Relaxed structures: RuRh

In RuRh, every Rh atom was replaced by Co, Ni or Ir. Each began in the structure of RuRh, and the atoms and the lattice relaxed within its symmetry.

RuRh (P-3m1), relaxed in PBE (VASP):
{"group": "P-3m1", "cell": {"a": 2.726, "c": 8.656}, "sites": [["Rh", "2d", "1/3", "2/3", 0.8696], ["Ru", "2d", "1/3", "2/3", 0.3799]]}

RuRh (P-3m1), relaxed in SCAN (GPAW):
{"group": "P-3m1", "cell": {"a": 2.703, "c": 8.583}, "sites": [["Rh", "2d", "1/3", "2/3", 0.8688], ["Ru", "2d", "1/3", "2/3", 0.3805]]}

RuCo (P-3m1), spin-polarized, relaxed in PBE (VASP):
{"group": "P-3m1", "cell": {"a": 2.655, "c": 8.175}, "sites": [["Co", "2d", "1/3", "2/3", 0.8829], ["Ru", "2d", "1/3", "2/3", 0.3695]]}

RuNi (P-3m1), relaxed in PBE (VASP):
{"group": "P-3m1", "cell": {"a": 2.667, "c": 8.156}, "sites": [["Ni", "2d", "1/3", "2/3", 0.8796], ["Ru", "2d", "1/3", "2/3", 0.3713]]}

RuIr (P-3m1), relaxed in PBE (VASP):
{"group": "P-3m1", "cell": {"a": 2.738, "c": 8.722}, "sites": [["Ir", "2d", "1/3", "2/3", 0.8692], ["Ru", "2d", "1/3", "2/3", 0.3801]]}

RuIr (P-3m1), relaxed in SCAN (GPAW):
{"group": "P-3m1", "cell": {"a": 2.699, "c": 8.606}, "sites": [["Ir", "2d", "1/3", "2/3", 0.8693], ["Ru", "2d", "1/3", "2/3", 0.3793]]}

RuCo (P-3m1), held on the lattice of RuRh, spin-polarized, relaxed in PBE (VASP):
{"group": "P-3m1", "cell": {"a": 2.726, "c": 8.656}, "sites": [["Co", "2d", "1/3", "2/3", 0.8811], ["Ru", "2d", "1/3", "2/3", 0.3757]]}
